Computed properties of MgZn2Hg2Se2Te3 (P1)

MgZn2Hg2Se2Te3 was built from Cd3Hg2Se2Te3 (Cm; itself made from CdTe by substitution) by replacing 66.7% of the Cd by Zn in an ordered pattern, then rearranging the Zn and Cd atoms into a pattern of space group P1, then replacing Cd by Mg.

Method
We optimised the atoms and lattice with plane-wave r2SCAN in VASP. We then ran the hybrid HSE06 (VASP) on the result.

Computing times, on virtual CPUs of a shared Intel Xeon server
Method | k-points | One run
r2SCAN (VASP) | 3×3×3 | not given
r2SCAN (GPAW) | 3×3×3 | 45 min on 8 CPUs
SOGGA11-X (VASP) | 2×2×1 | not given
HSE06 (VASP) | 2×2×1 | not given
One run is the wall time to compute the 20-atom cell from scratch, at fixed geometry with those k-points, plus any analysis of its bands, orbitals and charges, which differs between methods.

Spin-orbit coupling is left out of the properties listed below, though the crystal holds Hg and Te.

Structure
The crystal is triclinic (P1). Its primitive cell in fractional coordinates:
a, b, c = 7.577, 8.811, 9.786 Å; α, β, γ = 102.96°, 82.48°, 73.03°
Se 0.7648 0.115 0.2334
Se 0.7653 0.6175 0.2287
Se 0.3309 0.9311 0.0471
Se 0.3433 0.4209 0.0329
Zn 0.0035 0.0018 0.0088
Zn 0.01 0.4977 0.0048
Zn 0.5887 0.307 0.8098
Zn 0.1939 0.6024 0.6105
Mg 0.5874 0.8063 0.8175
Mg 0.1901 0.1062 0.6088
Te 0.9327 0.2344 0.8695
Te 0.9561 0.7266 0.8626
Te 0.5504 0.034 0.6598
Te 0.5402 0.5228 0.6567
Te 0.1648 0.8124 0.4531
Te 0.1557 0.3339 0.4523
Hg 0.8022 0.894 0.3899
Hg 0.794 0.4002 0.3872
Hg 0.4119 0.6884 0.1806
Hg 0.4139 0.1974 0.1858

Stability
At 0 K, the machine-learned potential PET-MAD-S 1.6+D3(BJ) finds no imaginary vibration in a supercell of 80 atoms.

Properties
Band gap (eV): r2SCAN gives 0.77, HSE06 gives 1.23
Formation energy (eV/atom): r2SCAN gives −0.556
Volume per atom (Å³): r2SCAN gives 29.76
Harmonic-mean electron mass (m_e): r2SCAN gives 0.081

In r2SCAN the gap is direct in this ordered cell; the valence edge is mainly Te p and Se p. SOGGA11-X typically makes a semiconductor's gap 1.6 eV too wide. The hybrid SOGGA11-X in the program VASP disagrees on the band gap, giving 2.72 eV. PBEsol in the program Quantum ESPRESSO disagrees on the band gap, giving 0.33 eV.